Relaxed structures: Li3YBi2

One point defect at a time was put into Li3YBi2: Li vacancy (14-fold site); Y vacancy. The perfect cell has 36 atoms. Its lattice was held, and the atoms relaxed.

A neutral Li vacancy (14-fold site) in Li3YBi2 (P-3m1), 36-atom cell, relaxed in PBE (VASP):
{"group": "P-31m", "cell": {"a": 8.061, "c": 14.573}, "sites": [["Bi", "6k", 0, 0.3318, 0.6262], ["Bi", "6k", 0, 0.3421, 0.1289], ["Li", "1b", 0, 0, 0.5], ["Li", "2c", "1/3", "2/3", 0], ["Li", "2d", "1/3", "2/3", 0.5], ["Li", "6k", 0, 0.3158, 0.9286], ["Li", "6k", 0, 0.3338, 0.4239], ["Y", "2e", 0, 0, 0.2473], ["Y", "4h", "1/3", "2/3", 0.2498]]}

A neutral Y vacancy in Li3YBi2 (P-3m1), 36-atom cell, relaxed in PBE (VASP):
{"group": "P-31m", "cell": {"a": 8.061, "c": 14.573}, "sites": [["Bi", "6k", 0, 0.3298, 0.8813], ["Bi", "6k", 0, 0.3333, 0.3766], ["Li", "2e", 0, 0, 0.2317], ["Li", "4h", "1/3", "2/3", 0.2414], ["Li", "6k", 0, 0.3324, 0.6781], ["Li", "6k", 0, 0.3342, 0.168], ["Y", "1b", 0, 0, 0.5], ["Y", "2c", "1/3", "2/3", 0], ["Y", "2d", "1/3", "2/3", 0.5]]}
